Relaxed structures: TaPt3S4Se4

In TaPt3S4Se4, one S atom in 12 (site 4 of 4) was replaced by Br, Te or I. All runs used one cell of 36 atoms, in which the atoms and the lattice relaxed.

TaPt3S4Se4 (P3m1), relaxed in r2SCAN+D3(BJ):
{"group": "P3m1", "cell": {"a": 3.582, "c": 22.054}, "sites": [["Pt", "1c", "2/3", "1/3", 0.5056], ["Pt", "1c", "2/3", "1/3", 0.7479], ["Pt", "1c", "2/3", "1/3", 0.9901], ["S", "1b", "1/3", "2/3", 0.1837], ["S", "1b", "1/3", "2/3", 0.4497], ["S", "1b", "1/3", "2/3", 0.6922], ["S", "1b", "1/3", "2/3", 0.9345], ["Se", "1a", 0, 0, 0.0519], ["Se", "1a", 0, 0, 0.3202], ["Se", "1a", 0, 0, 0.567], ["Se", "1a", 0, 0, 0.8095], ["Ta", "1c", "2/3", "1/3", 0.2476]]}

TaPt3S4Se4 (P3m1), relaxed in rVV10:
{"group": "P3m1", "cell": {"a": 3.658, "c": 21.832}, "sites": [["Pt", "1b", "1/3", "2/3", 0.0111], ["Pt", "1b", "1/3", "2/3", 0.2522], ["Pt", "1b", "1/3", "2/3", 0.4935], ["S", "1c", "2/3", "1/3", 0.0681], ["S", "1c", "2/3", "1/3", 0.3095], ["S", "1c", "2/3", "1/3", 0.5508], ["S", "1c", "2/3", "1/3", 0.8174], ["Se", "1a", 0, 0, 0.1888], ["Se", "1a", 0, 0, 0.4302], ["Se", "1a", 0, 0, 0.6782], ["Se", "1a", 0, 0, 0.9475], ["Ta", "1b", "1/3", "2/3", 0.7527]]}

TaPt3S4Se4 (P3m1), relaxed in HSE06+D3(BJ):
{"group": "P3m1", "cell": {"a": 3.556, "c": 20.519}, "sites": [["Pt", "1b", "1/3", "2/3", 0.0138], ["Pt", "1b", "1/3", "2/3", 0.2523], ["Pt", "1b", "1/3", "2/3", 0.4908], ["S", "1c", "2/3", "1/3", 0.0724], ["S", "1c", "2/3", "1/3", 0.3111], ["S", "1c", "2/3", "1/3", 0.5499], ["S", "1c", "2/3", "1/3", 0.8214], ["Se", "1a", 0, 0, 0.1872], ["Se", "1a", 0, 0, 0.4259], ["Se", "1a", 0, 0, 0.6745], ["Se", "1a", 0, 0, 0.9482], ["Ta", "1b", "1/3", "2/3", 0.7525]]}

Br substituting for S (site 4 of 4) in TaPt3S4Se4 (P3m1), 1 in 12, relaxed in r2SCAN+D3(BJ):
{"group": "P31m", "cell": {"a": 6.236, "c": 22.025}, "sites": [["Br", "1a", 0, 0, 0.1837], ["Pt", "3c", 0, 0.3333, 0.9871], ["Pt", "3c", 0, 0.3333, 0.7471], ["Pt", "3c", 0, 0.3335, 0.5073], ["S", "1a", 0, 0, 0.4522], ["S", "1a", 0, 0, 0.6918], ["S", "1a", 0, 0, 0.932], ["S", "2b", "1/3", "2/3", 0.1837], ["S", "2b", "1/3", "2/3", 0.4516], ["S", "2b", "1/3", "2/3", 0.6917], ["S", "2b", "1/3", "2/3", 0.9319], ["Se", "3c", 0, 0.6658, 0.0485], ["Se", "3c", 0, 0.6667, 0.8082], ["Se", "3c", 0, 0.6668, 0.5683], ["Se", "3c", 0, 0.6886, 0.3221], ["Ta", "3c", 0, 0.386, 0.2521]]}

Br substituting for S (site 4 of 4) in TaPt3S4Se4 (P3m1), 1 in 12, relaxed in rVV10:
{"group": "P31m", "cell": {"a": 6.369, "c": 21.818}, "sites": [["Br", "1a", 0, 0, 0.1818], ["Pt", "3c", 0, 0.3333, 0.986], ["Pt", "3c", 0, 0.3334, 0.7472], ["Pt", "3c", 0, 0.3336, 0.5084], ["S", "1a", 0, 0, 0.452], ["S", "1a", 0, 0, 0.6903], ["S", "1a", 0, 0, 0.9295], ["S", "2b", "1/3", "2/3", 0.1819], ["S", "2b", "1/3", "2/3", 0.4511], ["S", "2b", "1/3", "2/3", 0.6903], ["S", "2b", "1/3", "2/3", 0.9294], ["Se", "3c", 0, 0.6655, 0.0493], ["Se", "3c", 0, 0.6666, 0.8101], ["Se", "3c", 0, 0.6668, 0.5711], ["Se", "3c", 0, 0.6896, 0.3233], ["Ta", "3c", 0, 0.3883, 0.2516]]}

Br substituting for S (site 4 of 4) in TaPt3S4Se4 (P3m1), 1 in 12, relaxed in HSE06+D3(BJ):
{"group": "P31m", "cell": {"a": 6.191, "c": 20.531}, "sites": [["Br", "1a", 0, 0, 0.181], ["Pt", "3c", 0, 0.3333, 0.9832], ["Pt", "3c", 0, 0.3334, 0.7468], ["Pt", "3c", 0, 0.3337, 0.5111], ["S", "1a", 0, 0, 0.453], ["S", "1a", 0, 0, 0.6885], ["S", "1a", 0, 0, 0.9252], ["S", "2b", "1/3", "2/3", 0.1781], ["S", "2b", "1/3", "2/3", 0.4521], ["S", "2b", "1/3", "2/3", 0.6884], ["S", "2b", "1/3", "2/3", 0.925], ["Se", "3c", 0, 0.6657, 0.0483], ["Se", "3c", 0, 0.6666, 0.8113], ["Se", "3c", 0, 0.6669, 0.5753], ["Se", "3c", 0, 0.6903, 0.3269], ["Ta", "3c", 0, 0.3874, 0.2521]]}

Te substituting for S (site 4 of 4) in TaPt3S4Se4 (P3m1), 1 in 12, relaxed in r2SCAN+D3(BJ):
{"group": "P31m", "cell": {"a": 6.234, "c": 22.178}, "sites": [["Pt", "3c", 0, 0.3329, 0.9847], ["Pt", "3c", 0, 0.3333, 0.7465], ["Pt", "3c", 0, 0.3334, 0.5084], ["S", "1a", 0, 0, 0.4534], ["S", "1a", 0, 0, 0.6914], ["S", "1a", 0, 0, 0.9293], ["S", "2b", "1/3", "2/3", 0.1895], ["S", "2b", "1/3", "2/3", 0.4532], ["S", "2b", "1/3", "2/3", 0.6915], ["S", "2b", "1/3", "2/3", 0.9301], ["Se", "3c", 0, 0.6642, 0.0458], ["Se", "3c", 0, 0.6666, 0.8073], ["Se", "3c", 0, 0.6667, 0.569], ["Se", "3c", 0, 0.6746, 0.3254], ["Ta", "3c", 0, 0.3517, 0.2542], ["Te", "1a", 0, 0, 0.1733]]}

Te substituting for S (site 4 of 4) in TaPt3S4Se4 (P3m1), 1 in 12, relaxed in rVV10:
{"group": "P31m", "cell": {"a": 6.371, "c": 21.903}, "sites": [["Pt", "3c", 0, 0.3329, 0.9842], ["Pt", "3c", 0, 0.3334, 0.7466], ["Pt", "3c", 0, 0.3334, 0.5091], ["S", "1a", 0, 0, 0.4526], ["S", "1a", 0, 0, 0.6899], ["S", "1a", 0, 0, 0.9271], ["S", "2b", "1/3", "2/3", 0.1869], ["S", "2b", "1/3", "2/3", 0.4523], ["S", "2b", "1/3", "2/3", 0.6901], ["S", "2b", "1/3", "2/3", 0.9281], ["Se", "3c", 0, 0.6639, 0.0472], ["Se", "3c", 0, 0.6665, 0.8093], ["Se", "3c", 0, 0.6667, 0.5715], ["Se", "3c", 0, 0.6776, 0.3264], ["Ta", "3c", 0, 0.36, 0.2535], ["Te", "1a", 0, 0, 0.1722]]}

Te substituting for S (site 4 of 4) in TaPt3S4Se4 (P3m1), 1 in 12, relaxed in HSE06+D3(BJ):
{"group": "P31m", "cell": {"a": 6.188, "c": 20.581}, "sites": [["Pt", "3c", 0, 0.3325, 0.982], ["Pt", "3c", 0, 0.3333, 0.7468], ["Pt", "3c", 0, 0.3335, 0.5114], ["S", "1a", 0, 0, 0.4531], ["S", "1a", 0, 0, 0.6884], ["S", "1a", 0, 0, 0.923], ["S", "2b", "1/3", "2/3", 0.1825], ["S", "2b", "1/3", "2/3", 0.4528], ["S", "2b", "1/3", "2/3", 0.6886], ["S", "2b", "1/3", "2/3", 0.9245], ["Se", "3c", 0, 0.6631, 0.0471], ["Se", "3c", 0, 0.6665, 0.8112], ["Se", "3c", 0, 0.6667, 0.5756], ["Se", "3c", 0, 0.6765, 0.3297], ["Ta", "3c", 0, 0.3562, 0.2531], ["Te", "1a", 0, 0, 0.1679]]}

I substituting for S (site 4 of 4) in TaPt3S4Se4 (P3m1), 1 in 12, relaxed in r2SCAN+D3(BJ):
36
Lattice="5.4138 3.1257 0 0 -6.2514 0 0 0 -22.183" pbc="T T T"
Pt 3.602 -4.169 -21.806
Pt 1.799 -1.04 -21.806
Pt 5.41 -1.043 -21.806
S 1.799 -5.209 -20.593
S 3.604 -2.084 -20.597
S 5.409 1.042 -20.597
Se 1.799 -3.125 -17.893
Se 5.408 -3.126 -17.893
Se 3.604 0 -17.893
Pt 3.604 -4.168 -16.552
Pt 1.799 -1.042 -16.552
Pt 5.409 -1.042 -16.552
S 1.799 -5.209 -15.337
S 3.604 -2.084 -15.337
S 5.409 1.042 -15.337
Se 1.799 -3.127 -12.633
Se 5.409 -3.125 -12.633
Se 3.603 0 -12.633
Pt 3.605 -4.167 -11.295
Pt 1.799 -1.043 -11.295
Pt 5.408 -1.041 -11.295
S 1.799 -5.209 -10.086
S 3.604 -2.084 -10.072
S 5.409 1.042 -10.072
Se 0.123 -6.178 -7.235
Se 1.799 -3.273 -7.235
Se 3.476 0.074 -7.235
Ta 3.897 -3.997 -5.698
Ta 1.8 -1.381 -5.698
Ta 5.114 -0.873 -5.698
S 3.604 -2.084 -4.193
S 5.409 1.042 -4.194
I 1.799 -5.209 -3.951
Se 1.799 -3.111 -0.973
Se 5.396 -3.133 -0.973
Se 3.616 -0.007 -0.973

I substituting for S (site 4 of 4) in TaPt3S4Se4 (P3m1), 1 in 12, relaxed in rVV10:
36
Lattice="5.5278 3.1915 0 0 -6.383 0 0 0 -21.9836" pbc="T T T"
Pt 3.678 -4.257 -21.599
Pt 1.837 -1.061 -21.599
Pt 5.525 -1.065 -21.599
S 1.837 -5.319 -20.364
S 3.68 -2.128 -20.369
S 5.523 1.064 -20.369
Se 1.837 -3.191 -17.773
Se 5.522 -3.192 -17.773
Se 3.68 0 -17.773
Pt 3.68 -4.255 -16.405
Pt 1.837 -1.064 -16.405
Pt 5.522 -1.064 -16.405
S 1.837 -5.319 -15.168
S 3.68 -2.128 -15.168
S 5.523 1.064 -15.168
Se 1.837 -3.192 -12.575
Se 5.523 -3.191 -12.575
Se 3.679 0 -12.575
Pt 3.681 -4.254 -11.212
Pt 1.837 -1.066 -11.212
Pt 5.521 -1.063 -11.212
S 1.837 -5.319 -9.985
S 3.68 -2.128 -9.966
S 5.523 1.064 -9.966
Se 0.132 -6.304 -7.187
Se 1.837 -3.35 -7.187
Se 3.543 0.079 -7.187
Ta 3.993 -4.074 -5.628
Ta 1.838 -1.426 -5.628
Ta 5.208 -0.883 -5.628
S 3.68 -2.128 -4.106
S 5.523 1.064 -4.108
I 1.837 -5.319 -3.875
Se 1.837 -3.172 -0.992
Se 5.506 -3.201 -0.992
Se 3.697 -0.01 -0.992

I substituting for S (site 4 of 4) in TaPt3S4Se4 (P3m1), 1 in 12, relaxed in HSE06+D3(BJ):
{"group": "P31m", "cell": {"a": 6.205, "c": 20.617}, "sites": [["I", "1a", 0, 0, 0.175], ["Pt", "3c", 0, 0.3328, 0.9802], ["Pt", "3c", 0, 0.3334, 0.7463], ["Pt", "3c", 0, 0.3337, 0.5124], ["S", "1a", 0, 0, 0.4548], ["S", "1a", 0, 0, 0.6884], ["S", "1a", 0, 0, 0.9223], ["S", "2b", "1/3", "2/3", 0.182], ["S", "2b", "1/3", "2/3", 0.4539], ["S", "2b", "1/3", "2/3", 0.6884], ["S", "2b", "1/3", "2/3", 0.9227], ["Se", "3c", 0, 0.6634, 0.0448], ["Se", "3c", 0, 0.6666, 0.8103], ["Se", "3c", 0, 0.6669, 0.5761], ["Se", "3c", 0, 0.6926, 0.33], ["Ta", "3c", 0, 0.3897, 0.2559]]}
